Orthorhombic Ca2AgPtIn4 from first principles

Ca2AgPtIn4 was built from CaPtIn2 (Cmcm) by replacing 50% of the Pt by Ag in an ordered pattern.

The DFT code relaxed the cell in r2SCAN, with the DFT code's soft PAW datasets, plane waves to 500 eV, Gaussian smearing of 0.1 eV. A copy was also relaxed with the hybrid HSE06, PBEsol and the machine-learned potential PET-OMat-S.

Computing times, on virtual CPUs of a shared Intel Xeon server
Method | k-points | One run
r2SCAN | 9×9×5 | 4.6 min on 2 CPUs
PBEsol | 9×9×5 | 4.6 min on 1 CPU
r2SCAN+SOC | 9×9×5 | 7.5 min on 4 CPUs
HSE06 | 7×7×4 | 4.4 min on 6 CPUs
PET-OMat-S | n/a | under 1 s on 1 CPU
One run is the wall time to compute the 8-atom cell from scratch, at fixed geometry with those k-points, plus any analysis of its bands, orbitals and charges, which differs between methods.

HSE06 tends to make a metal's bands too wide and its moments too large, so a GGA is often nearer to measurement. The density of states is a broadened average over interpolated bands, and can be 20% or more from the value at the Fermi level itself.

Orthorhombic, Amm2 (No. 38), with a = 7.716 Å, b = 4.519 Å, c = 10.676 Å
Ca 2b (1/2, 0, 0.0711), 2a (0, 0, 0.9301)
In 4c (0.297, 0, 0.3599), 4c (0.193, 0, 0.6403)
Ag 2b (1/2, 0, 0.7850)
Pt 2a (0, 0, 0.2134)

At 0 K, r2SCAN finds no imaginary vibration at the zone centre. Its r2SCAN energy of mixing from CaPtIn2 and CaAgIn2 in the Cmcm structure is +13 meV/atom.

Formation energy (eV/atom): r2SCAN gives −0.618, HSE06 gives −0.592, PBEsol gives −0.553, PET-OMat-S gives −0.522
Volume per atom (Å³): r2SCAN gives 23.27, HSE06 gives 23.54, PBEsol gives 22.68, PET-OMat-S gives 24.07
Bulk modulus (GPa): PBEsol gives 67, PET-OMat-S gives 55
Density of states within 0.4 eV of E_F (states/eV per atom): r2SCAN gives 0.36, HSE06 gives 0.30, PBEsol gives 0.38
Shear modulus (GPa): PBEsol gives 31, PET-OMat-S gives 23
Debye temperature from elasticity (K): PBEsol gives 236, PET-OMat-S gives 207

It has no band gap in r2SCAN. It has none in HSE06 either.